Computed properties of Cd2Sn2GeO8 (C2/m)

The starting structure is that of Ga4GeO8 (C2/m), with Ga replaced by equal parts of Cd and Sn in one ordered arrangement.

How was it computed?
VASP relaxed the cell in r2SCAN, with PBE PAW potentials (O, Ge_d, Cd, Sn_d), a 520 eV cutoff, Gaussian smearing of 0.02 eV. That geometry also served for the hybrid PBE0@PBE (GPAW). A copy was also relaxed with PBEsol (VASP).

Computing times, on virtual CPUs of a shared Intel Xeon server
Method | k-points | One run
r2SCAN (VASP) | 7×7×7 | not given
r2SCAN (GPAW) | 7×7×7 | 25 min on 8 CPUs
PBEsol (VASP) | 7×7×7 | not given
TPSS (VASP) | 7×7×7 | not given
PBE0@PBE (GPAW) | 4×4×4 | 27 min on 8 CPUs
One run is the wall time to compute the 13-atom cell from scratch, at fixed geometry with those k-points, plus any analysis of its bands, orbitals and charges, which differs between methods.

What does the calculation predict?
Method | Band gap (eV) | Formation energy (eV/atom) | Volume per atom (Å³) | Harmonic-mean electron mass (m_e)
r2SCAN | 1.31 | −1.573 | 13.72 | 0.222
PBE0@PBE | 2.94 | n/a | n/a | n/a
PBEsol | 0.78 | −1.462 | 13.74 | 0.193

In r2SCAN the gap is direct; the valence edge is mainly O p. Local-orbital PBEsol in the program SIESTA has no result, as its relaxation didn't settle in 14 steps.

What is known of its stability?
At 0 K, the machine-learned potential MACE-MPA-0 finds no imaginary vibration in a supercell of 52 atoms.

Where are the atoms?
The crystal is monoclinic (C2/m). Its primitive cell in fractional coordinates:
a, b, c = 3.148, 7.154, 8.292 Å; α, β, γ = 83.17°, 100.94°, 102.71°
O 0.1272 0.5721 0.6822
O 0.8728 0.4279 0.3178
O 0.5534 0.1641 0.9426
O 0.4466 0.8359 0.0574
O 0.3421 0.1476 0.5366
O 0.1485 0.0824 0.2146
O 0.8515 0.9176 0.7854
O 0.6579 0.8524 0.4634
Ge 0 0 0
Cd 0.5527 0.3711 0.7344
Cd 0.4473 0.6289 0.2656
Sn 0.2453 0.8512 0.6394
Sn 0.7547 0.1488 0.3606